Relaxed structures: InAlP2

Hydrostatic pressure was applied to InAlP2. The atoms and the lattice relaxed at each pressure.

InAlP2 (P-4m2), relaxed in HSE06 (our DFT code):
{"group": "P-4m2", "cell": {"a": 4.016, "c": 11.384}, "sites": [["Al", "2g", 0, 0.5, 0.8843], ["In", "2g", 0, 0.5, 0.3655], ["P", "1b", 0.5, 0.5, 0], ["P", "1c", 0.5, 0.5, 0.5], ["P", "2e", 0, 0, 0.2296]]}

InAlP2 (P-4m2), relaxed in BLYP (VASP):
{"group": "P-4m2", "cell": {"a": 4.101, "c": 11.665}, "sites": [["Al", "2g", 0, 0.5, 0.885], ["In", "2g", 0, 0.5, 0.3647], ["P", "1b", 0.5, 0.5, 0], ["P", "1c", 0.5, 0.5, 0.5], ["P", "2e", 0, 0, 0.2277]]}

InAlP2 (P-4m2), relaxed in MS0 (VASP):
{"group": "P-4m2", "cell": {"a": 4.017, "c": 11.448}, "sites": [["Al", "2g", 0, 0.5, 0.8842], ["In", "2g", 0, 0.5, 0.3656], ["P", "1b", 0.5, 0.5, 0], ["P", "1c", 0.5, 0.5, 0.5], ["P", "2e", 0, 0, 0.2293]]}

InAlP2 (P-4m2), relaxed in r2SCAN+D3(BJ) (VASP):
{"group": "P-4m2", "cell": {"a": 3.998, "c": 11.339}, "sites": [["Al", "2g", 0, 0.5, 0.8845], ["In", "2g", 0, 0.5, 0.3652], ["P", "1b", 0.5, 0.5, 0], ["P", "1c", 0.5, 0.5, 0.5], ["P", "2e", 0, 0, 0.2289]]}

InAlP2 (P-4m2), at 0.5 GPa, relaxed in HSE06 (our DFT code):
{"group": "P-4m2", "cell": {"a": 4.008, "c": 11.36}, "sites": [["Al", "2g", 0, 0.5, 0.8843], ["In", "2g", 0, 0.5, 0.3655], ["P", "1b", 0.5, 0.5, 0], ["P", "1c", 0.5, 0.5, 0.5], ["P", "2e", 0, 0, 0.2295]]}

InAlP2 (P-4m2), at 0.5 GPa, relaxed in PBEsol (our DFT code):
{"group": "P-4m2", "cell": {"a": 4.0, "c": 11.315}, "sites": [["Al", "2g", 0, 0.5, 0.8842], ["In", "2g", 0, 0.5, 0.3656], ["P", "1b", 0.5, 0.5, 0], ["P", "1c", 0.5, 0.5, 0.5], ["P", "2e", 0, 0, 0.2297]]}

InAlP2 (P-4m2), at 0.5 GPa, relaxed in r2SCAN (our DFT code):
{"group": "P-4m2", "cell": {"a": 4.01, "c": 11.374}, "sites": [["Al", "2g", 0, 0.5, 0.8844], ["In", "2g", 0, 0.5, 0.3654], ["P", "1b", 0.5, 0.5, 0], ["P", "1c", 0.5, 0.5, 0.5], ["P", "2e", 0, 0, 0.2292]]}

InAlP2 (P-4m2), at 0.5 GPa, relaxed in MS0 (VASP):
{"group": "P-4m2", "cell": {"a": 4.008, "c": 11.425}, "sites": [["Al", "2g", 0, 0.5, 0.8843], ["In", "2g", 0, 0.5, 0.3655], ["P", "1b", 0.5, 0.5, 0], ["P", "1c", 0.5, 0.5, 0.5], ["P", "2e", 0, 0, 0.2293]]}

InAlP2 (P-4m2), at 0.5 GPa, relaxed in r2SCAN+D3(BJ) (VASP):
{"group": "P-4m2", "cell": {"a": 3.99, "c": 11.315}, "sites": [["Al", "2g", 0, 0.5, 0.8845], ["In", "2g", 0, 0.5, 0.3652], ["P", "1b", 0.5, 0.5, 0], ["P", "1c", 0.5, 0.5, 0.5], ["P", "2e", 0, 0, 0.2289]]}

InAlP2 (P-4m2), at 1 GPa, relaxed in HSE06 (our DFT code):
{"group": "P-4m2", "cell": {"a": 4.0, "c": 11.336}, "sites": [["Al", "2g", 0, 0.5, 0.8844], ["In", "2g", 0, 0.5, 0.3654], ["P", "1b", 0.5, 0.5, 0], ["P", "1c", 0.5, 0.5, 0.5], ["P", "2e", 0, 0, 0.2295]]}

InAlP2 (P-4m2), at 1 GPa, relaxed in PBEsol (our DFT code):
{"group": "P-4m2", "cell": {"a": 3.992, "c": 11.29}, "sites": [["Al", "2g", 0, 0.5, 0.8842], ["In", "2g", 0, 0.5, 0.3655], ["P", "1b", 0.5, 0.5, 0], ["P", "1c", 0.5, 0.5, 0.5], ["P", "2e", 0, 0, 0.2297]]}

InAlP2 (P-4m2), at 1 GPa, relaxed in r2SCAN (our DFT code):
{"group": "P-4m2", "cell": {"a": 4.002, "c": 11.351}, "sites": [["Al", "2g", 0, 0.5, 0.8844], ["In", "2g", 0, 0.5, 0.3654], ["P", "1b", 0.5, 0.5, 0], ["P", "1c", 0.5, 0.5, 0.5], ["P", "2e", 0, 0, 0.2292]]}

InAlP2 (P-4m2), at 1 GPa, relaxed in MS0 (VASP):
{"group": "P-4m2", "cell": {"a": 4.0, "c": 11.401}, "sites": [["Al", "2g", 0, 0.5, 0.8843], ["In", "2g", 0, 0.5, 0.3654], ["P", "1b", 0.5, 0.5, 0], ["P", "1c", 0.5, 0.5, 0.5], ["P", "2e", 0, 0, 0.2292]]}

InAlP2 (P-4m2), at 1 GPa, relaxed in r2SCAN+D3(BJ) (VASP):
{"group": "P-4m2", "cell": {"a": 3.982, "c": 11.292}, "sites": [["Al", "2g", 0, 0.5, 0.8845], ["In", "2g", 0, 0.5, 0.3652], ["P", "1b", 0.5, 0.5, 0], ["P", "1c", 0.5, 0.5, 0.5], ["P", "2e", 0, 0, 0.2289]]}

InAlP2 (P-4m2), at 1.5 GPa, relaxed in HSE06 (our DFT code):
{"group": "P-4m2", "cell": {"a": 3.993, "c": 11.313}, "sites": [["Al", "2g", 0, 0.5, 0.8844], ["In", "2g", 0, 0.5, 0.3654], ["P", "1b", 0.5, 0.5, 0], ["P", "1c", 0.5, 0.5, 0.5], ["P", "2e", 0, 0, 0.2294]]}

InAlP2 (P-4m2), at 1.5 GPa, relaxed in PBEsol (our DFT code):
{"group": "P-4m2", "cell": {"a": 3.984, "c": 11.266}, "sites": [["Al", "2g", 0, 0.5, 0.8842], ["In", "2g", 0, 0.5, 0.3655], ["P", "1b", 0.5, 0.5, 0], ["P", "1c", 0.5, 0.5, 0.5], ["P", "2e", 0, 0, 0.2296]]}

InAlP2 (P-4m2), at 1.5 GPa, relaxed in r2SCAN (our DFT code):
{"group": "P-4m2", "cell": {"a": 3.994, "c": 11.327}, "sites": [["Al", "2g", 0, 0.5, 0.8844], ["In", "2g", 0, 0.5, 0.3653], ["P", "1b", 0.5, 0.5, 0], ["P", "1c", 0.5, 0.5, 0.5], ["P", "2e", 0, 0, 0.2291]]}

InAlP2 (P-4m2), at 1.5 GPa, relaxed in MS0 (VASP):
{"group": "P-4m2", "cell": {"a": 3.992, "c": 11.377}, "sites": [["Al", "2g", 0, 0.5, 0.8844], ["In", "2g", 0, 0.5, 0.3653], ["P", "1b", 0.5, 0.5, 0], ["P", "1c", 0.5, 0.5, 0.5], ["P", "2e", 0, 0, 0.2291]]}

InAlP2 (P-4m2), at 1.5 GPa, relaxed in r2SCAN+D3(BJ) (VASP):
{"group": "P-4m2", "cell": {"a": 3.975, "c": 11.27}, "sites": [["Al", "2g", 0, 0.5, 0.8846], ["In", "2g", 0, 0.5, 0.3651], ["P", "1b", 0.5, 0.5, 0], ["P", "1c", 0.5, 0.5, 0.5], ["P", "2e", 0, 0, 0.2288]]}

InAlP2 (P-4m2), at 2 GPa, relaxed in HSE06 (our DFT code):
{"group": "P-4m2", "cell": {"a": 3.985, "c": 11.29}, "sites": [["Al", "2g", 0, 0.5, 0.8844], ["In", "2g", 0, 0.5, 0.3654], ["P", "1b", 0.5, 0.5, 0], ["P", "1c", 0.5, 0.5, 0.5], ["P", "2e", 0, 0, 0.2294]]}

InAlP2 (P-4m2), at 2 GPa, relaxed in PBEsol (our DFT code):
{"group": "P-4m2", "cell": {"a": 3.977, "c": 11.242}, "sites": [["Al", "2g", 0, 0.5, 0.8843], ["In", "2g", 0, 0.5, 0.3655], ["P", "1b", 0.5, 0.5, 0], ["P", "1c", 0.5, 0.5, 0.5], ["P", "2e", 0, 0, 0.2296]]}

InAlP2 (P-4m2), at 2 GPa, relaxed in r2SCAN (our DFT code):
{"group": "P-4m2", "cell": {"a": 3.986, "c": 11.305}, "sites": [["Al", "2g", 0, 0.5, 0.8844], ["In", "2g", 0, 0.5, 0.3653], ["P", "1b", 0.5, 0.5, 0], ["P", "1c", 0.5, 0.5, 0.5], ["P", "2e", 0, 0, 0.2291]]}

InAlP2 (P-4m2), at 2 GPa, relaxed in BLYP (VASP):
{"group": "P-4m2", "cell": {"a": 4.06, "c": 11.546}, "sites": [["Al", "2g", 0, 0.5, 0.8851], ["In", "2g", 0, 0.5, 0.3647], ["P", "1b", 0.5, 0.5, 0], ["P", "1c", 0.5, 0.5, 0.5], ["P", "2e", 0, 0, 0.2275]]}

InAlP2 (P-4m2), at 2 GPa, relaxed in MS0 (VASP):
{"group": "P-4m2", "cell": {"a": 3.985, "c": 11.354}, "sites": [["Al", "2g", 0, 0.5, 0.8844], ["In", "2g", 0, 0.5, 0.3652], ["P", "1b", 0.5, 0.5, 0], ["P", "1c", 0.5, 0.5, 0.5], ["P", "2e", 0, 0, 0.229]]}

InAlP2 (P-4m2), at 2 GPa, relaxed in r2SCAN+D3(BJ) (VASP):
{"group": "P-4m2", "cell": {"a": 3.968, "c": 11.247}, "sites": [["Al", "2g", 0, 0.5, 0.8846], ["In", "2g", 0, 0.5, 0.3651], ["P", "1b", 0.5, 0.5, 0], ["P", "1c", 0.5, 0.5, 0.5], ["P", "2e", 0, 0, 0.2287]]}

InAlP2 (P-4m2), at 2 GPa, relaxed in LDA (CP2K):
{"group": "P-4m2", "cell": {"a": 3.95, "c": 11.174}, "sites": [["Al", "2g", 0, 0.5, 0.8843], ["In", "2g", 0, 0.5, 0.3654], ["P", "1b", 0.5, 0.5, 0], ["P", "1c", 0.5, 0.5, 0.5], ["P", "2e", 0, 0, 0.2292]]}
